Computed properties of Sc2SeTe2 (Cm)

Sc2SeTe2 was modelled from Sb2SeTe2 (Cm; itself made from Sb2Te3 by substitution) by replacing Sb by Sc.

How was it computed?
VASP relaxed the cell in PBE+D3(BJ), with PBE PAW potentials (Sc_sv, Se, Te), a 450 eV cutoff, Gaussian smearing of 0.1 eV.

Computing times, on virtual CPUs of a shared server
Method | k-points | One run
PBE+D3(BJ) (VASP) | 8×8×4 | 4.1 min on 4 CPUs
r2SCAN (VASP) | 8×8×4 | 9 min on 6 CPUs
One run is the wall time to compute the 10-atom cell from scratch, at fixed geometry with those k-points, plus any analysis of its bands, orbitals and charges, which differs between methods.

An atom moved by 0.9 Å as the cell relaxed, so its bonds may not be those that it was built with. A machine-learned potential finds that this structure, once disturbed, distorts and gains at least 50 meV per atom. The density of states is a broadened average over interpolated bands, and can be 20% or more from the value at the Fermi level itself. The orbitals' densities at the program's own Fermi level add up to more than the PBE+D3(BJ) density of states. Two such values in three are over 10% too low, and some by half.

Where are the atoms?
{"space_group": "Cm (No. 8)", "abc_angstrom": [15.632, 3.727, 8.301], "angles": [90, 96.27, 90], "sites": [["Se", "2a", 0.7931, 0, 0.3777], ["Se", "2a", 0.5652, 0, 0.2862], ["Sc", "2a", 0.03, 0, 0.8591], ["Sc", "2a", 0.9495, 0, 0.3024], ["Sc", "2a", 0.8026, 0, 0.7198], ["Sc", "2a", 0.1848, 0, 0.2514], ["Te", "2a", 0.1636, 0, 0.619], ["Te", "2a", 0.4428, 0, 0.6147], ["Te", "2a", 0.3942, 0, 0.0017], ["Te", "2a", 0.6743, 0, 0.968]]}

What does the calculation predict?
Method | Formation energy (eV/atom) | Volume per atom (Å³) | Density of states at E_F (states/eV per atom)
PBE+D3(BJ) | −1.233 | 24.04 | 0.24

It has no band gap in PBE+D3(BJ), and the states at the Fermi level are mainly Sc d and Te p.